Relaxed structures: SnO

In SnO, one Sn atom in 16 was replaced by Ti, Pd or Pt. All runs used one cell of 32 atoms, in which the atoms and the lattice relaxed.

Ti substituting for Sn in SnO (P4/nmm), 1 in 16, spin-polarized, relaxed in r2SCAN+rVV10:
{"group": "I4mm", "cell": {"a": 10.677, "c": 9.303}, "sites": [["O", "8c", 0.1222, 0.1222, 0.8712], ["O", "8c", 0.1246, 0.1246, 0.3689], ["O", "16e", 0.1251, 0.374, 0.3757], ["Sn", "2a", 0, 0, 0.242], ["Sn", "4b", 0, 0.5, 0.2514], ["Sn", "8c", 0.2498, 0.2498, 0.2477], ["Sn", "8d", 0, 0.2444, 0.4986], ["Sn", "8d", 0, 0.2551, 0.0005], ["Ti", "2a", 0, 0, 0.8023]]}

Ti substituting for Sn in SnO (P4/nmm), 1 in 16, spin-polarized, relaxed in rVV10 (doubtful):
{"group": "I4mm", "cell": {"a": 10.982, "c": 9.739}, "sites": [["O", "8c", 0.1212, 0.1212, 0.8722], ["O", "8c", 0.1251, 0.1251, 0.3709], ["O", "16e", 0.1252, 0.3741, 0.8731], ["Sn", "2a", 0, 0, 0.2497], ["Sn", "4b", 0, 0.5, 0.2532], ["Sn", "8c", 0.2497, 0.2497, 0.752], ["Sn", "8d", 0, 0.2446, 0.4957], ["Sn", "8d", 0, 0.2567, 0.995], ["Ti", "2a", 0, 0, 0.8158]]}

Pd substituting for Sn in SnO (P4/nmm), 1 in 16, relaxed in r2SCAN+rVV10:
{"group": "I4mm", "cell": {"a": 10.756, "c": 9.556}, "sites": [["O", "8c", 0.1252, 0.1252, 0.3687], ["O", "8c", 0.1303, 0.1303, 0.8782], ["O", "16e", 0.1236, 0.3747, 0.3716], ["Pd", "2a", 0, 0, 0.8461], ["Sn", "2a", 0, 0, 0.2485], ["Sn", "4b", 0, 0.5, 0.2516], ["Sn", "8c", 0.2489, 0.2489, 0.7502], ["Sn", "8d", 0, 0.2478, 0.4903], ["Sn", "8d", 0, 0.2569, 0.9949]]}

Pd substituting for Sn in SnO (P4/nmm), 1 in 16, relaxed in rVV10:
{"group": "I4mm", "cell": {"a": 11.025, "c": 9.886}, "sites": [["O", "8c", 0.1252, 0.1252, 0.3688], ["O", "8c", 0.1294, 0.1294, 0.8787], ["O", "16e", 0.1239, 0.3748, 0.3713], ["Pd", "2a", 0, 0, 0.8472], ["Sn", "2a", 0, 0, 0.2508], ["Sn", "4b", 0, 0.5, 0.2533], ["Sn", "8c", 0.2484, 0.2484, 0.7525], ["Sn", "8d", 0, 0.2476, 0.4882], ["Sn", "8d", 0, 0.2574, 0.9929]]}

Pt substituting for Sn in SnO (P4/nmm), 1 in 16, relaxed in r2SCAN+rVV10:
{"group": "I4mm", "cell": {"a": 10.767, "c": 9.566}, "sites": [["O", "8c", 0.1252, 0.1252, 0.3698], ["O", "8c", 0.1307, 0.1307, 0.8774], ["O", "16e", 0.1235, 0.3747, 0.3712], ["Pt", "2a", 0, 0, 0.8482], ["Sn", "2a", 0, 0, 0.2496], ["Sn", "4b", 0, 0.5, 0.2514], ["Sn", "8c", 0.2493, 0.2493, 0.7499], ["Sn", "8d", 0, 0.2479, 0.4906], ["Sn", "8d", 0, 0.2582, 0.9947]]}

Pt substituting for Sn in SnO (P4/nmm), 1 in 16, relaxed in rVV10:
{"group": "I4mm", "cell": {"a": 11.038, "c": 9.884}, "sites": [["O", "8c", 0.1253, 0.1253, 0.3696], ["O", "8c", 0.1297, 0.1297, 0.8781], ["O", "16e", 0.1238, 0.3747, 0.371], ["Pt", "2a", 0, 0, 0.8487], ["Sn", "2a", 0, 0, 0.2514], ["Sn", "4b", 0, 0.5, 0.2531], ["Sn", "8c", 0.2488, 0.2488, 0.7521], ["Sn", "8d", 0, 0.2476, 0.4886], ["Sn", "8d", 0, 0.2589, 0.993]]}
